Relaxed structures: In4Se3S

In In4Se3S, every In atom was replaced by Al or Ga. Each began in the structure of In4Se3S, and the atoms and the lattice relaxed within its symmetry.

In4Se3S (P3m1), relaxed in PBE+D3(BJ) (Quantum ESPRESSO):
{"group": "P3m1", "cell": {"a": 3.99, "c": 16.581}, "sites": [["In", "1b", "1/3", "2/3", 0.6681], ["In", "1b", "1/3", "2/3", 0.8362], ["In", "1c", "2/3", "1/3", 0.1608], ["In", "1c", "2/3", "1/3", 0.3294], ["S", "1b", "1/3", "2/3", 0.0934], ["Se", "1b", "1/3", "2/3", 0.4082], ["Se", "1c", "2/3", "1/3", 0.589], ["Se", "1c", "2/3", "1/3", 0.9149]]}
